Relaxed structures: CuInSn

In CuInSn, every In atom was replaced by Ag or Au. Each began in the structure of CuInSn, and the atoms and the lattice relaxed within its symmetry.

CuInSn (R-3m), relaxed in GAM (VASP):
{"group": "R-3m", "cell": {"a": 4.629, "c": 22.697}, "sites": [["Cu", "6c", 0, 0, 0.2479], ["In", "6c", 0, 0, 0.3736], ["Sn", "6c", 0, 0, 0.1236]]}

CuInSn (R-3m), relaxed in r2SCAN+SOC (our DFT code):
{"group": "R-3m", "cell": {"a": 4.49, "c": 21.999}, "sites": [["Cu", "6c", 0, 0, 0.2482], ["In", "6c", 0, 0, 0.373], ["Sn", "6c", 0, 0, 0.1227]]}

CuInSn (R-3m), relaxed in HSE03 (our DFT code):
{"group": "R-3m", "cell": {"a": 4.53, "c": 22.141}, "sites": [["Cu", "6c", 0, 0, 0.2483], ["In", "6c", 0, 0, 0.3733], ["Sn", "6c", 0, 0, 0.123]]}

CuInSn (R-3m), relaxed in HSE06 (our DFT code):
{"group": "R-3m", "cell": {"a": 4.523, "c": 22.092}, "sites": [["Cu", "6c", 0, 0, 0.2483], ["In", "6c", 0, 0, 0.3733], ["Sn", "6c", 0, 0, 0.123]]}

CuAgSn (R-3m), relaxed in GAM (VASP):
{"group": "R-3m", "cell": {"a": 4.57, "c": 21.424}, "sites": [["Ag", "6c", 0, 0, 0.3721], ["Cu", "6c", 0, 0, 0.2438], ["Sn", "6c", 0, 0, 0.1149]]}

CuAgSn (R-3m), relaxed in r2SCAN+SOC (our DFT code):
{"group": "R-3m", "cell": {"a": 4.43, "c": 20.395}, "sites": [["Ag", "6c", 0, 0, 0.3711], ["Cu", "6c", 0, 0, 0.2418], ["Sn", "6c", 0, 0, 0.1098]]}

CuAgSn (R-3m), relaxed in HSE03 (our DFT code):
{"group": "R-3m", "cell": {"a": 4.476, "c": 20.417}, "sites": [["Ag", "6c", 0, 0, 0.3711], ["Cu", "6c", 0, 0, 0.2402], ["Sn", "6c", 0, 0, 0.1081]]}

CuAgSn (R-3m), relaxed in HSE06 (our DFT code):
{"group": "R-3m", "cell": {"a": 4.473, "c": 20.365}, "sites": [["Ag", "6c", 0, 0, 0.371], ["Cu", "6c", 0, 0, 0.2397], ["Sn", "6c", 0, 0, 0.1076]]}

CuAuSn (R-3m), unstable to distortion according to a learned potential, relaxed in PBEsol (our DFT code):
{"group": "R-3m", "cell": {"a": 4.387, "c": 20.206}, "sites": [["Au", "6c", 0, 0, 0.3744], ["Cu", "6c", 0, 0, 0.2469], ["Sn", "6c", 0, 0, 0.1123]]}

CuAuSn (R-3m), unstable to distortion according to a learned potential, relaxed in GAM (VASP):
{"group": "R-3m", "cell": {"a": 4.551, "c": 21.265}, "sites": [["Au", "6c", 0, 0, 0.3769], ["Cu", "6c", 0, 0, 0.25], ["Sn", "6c", 0, 0, 0.1181]]}

CuAuSn (R-3m), unstable to distortion according to a learned potential, relaxed in r2SCAN+SOC (our DFT code):
{"group": "R-3m", "cell": {"a": 4.408, "c": 20.33}, "sites": [["Au", "6c", 0, 0, 0.3749], ["Cu", "6c", 0, 0, 0.2474], ["Sn", "6c", 0, 0, 0.1124]]}

CuAuSn (R-3m), unstable to distortion according to a learned potential, relaxed in HSE03 (our DFT code):
{"group": "R-3m", "cell": {"a": 4.444, "c": 20.404}, "sites": [["Au", "6c", 0, 0, 0.3747], ["Cu", "6c", 0, 0, 0.2463], ["Sn", "6c", 0, 0, 0.1115]]}

CuAuSn (R-3m), unstable to distortion according to a learned potential, relaxed in HSE06 (our DFT code):
{"group": "R-3m", "cell": {"a": 4.44, "c": 20.357}, "sites": [["Au", "6c", 0, 0, 0.3746], ["Cu", "6c", 0, 0, 0.2459], ["Sn", "6c", 0, 0, 0.1112]]}

CuAuSn (R-3m), held on the lattice of CuInSn, relaxed in r2SCAN (our DFT code):
{"group": "R-3m", "cell": {"a": 4.493, "c": 21.996}, "sites": [["Au", "6c", 0, 0, 0.3741], ["Cu", "6c", 0, 0, 0.2518], ["Sn", "6c", 0, 0, 0.113]]}

CuAuSn (R-3m), held on the lattice of CuInSn, relaxed in GAM (VASP):
{"group": "R-3m", "cell": {"a": 4.629, "c": 22.698}, "sites": [["Au", "6c", 0, 0, 0.3758], ["Cu", "6c", 0, 0, 0.2514], ["Sn", "6c", 0, 0, 0.12]]}

CuAuSn (R-3m), held on the lattice of CuInSn, relaxed in r2SCAN+SOC (our DFT code):
{"group": "R-3m", "cell": {"a": 4.49, "c": 22.0}, "sites": [["Au", "6c", 0, 0, 0.3742], ["Cu", "6c", 0, 0, 0.2527], ["Sn", "6c", 0, 0, 0.1114]]}

CuAuSn (R-3m), held on the lattice of CuInSn, relaxed in HSE03 (our DFT code):
{"group": "R-3m", "cell": {"a": 4.529, "c": 22.142}, "sites": [["Au", "6c", 0, 0, 0.3742], ["Cu", "6c", 0, 0, 0.2515], ["Sn", "6c", 0, 0, 0.1125]]}

CuAuSn (R-3m), held on the lattice of CuInSn, relaxed in HSE06 (our DFT code):
{"group": "R-3m", "cell": {"a": 4.523, "c": 22.094}, "sites": [["Au", "6c", 0, 0, 0.3741], ["Cu", "6c", 0, 0, 0.2511], ["Sn", "6c", 0, 0, 0.1125]]}
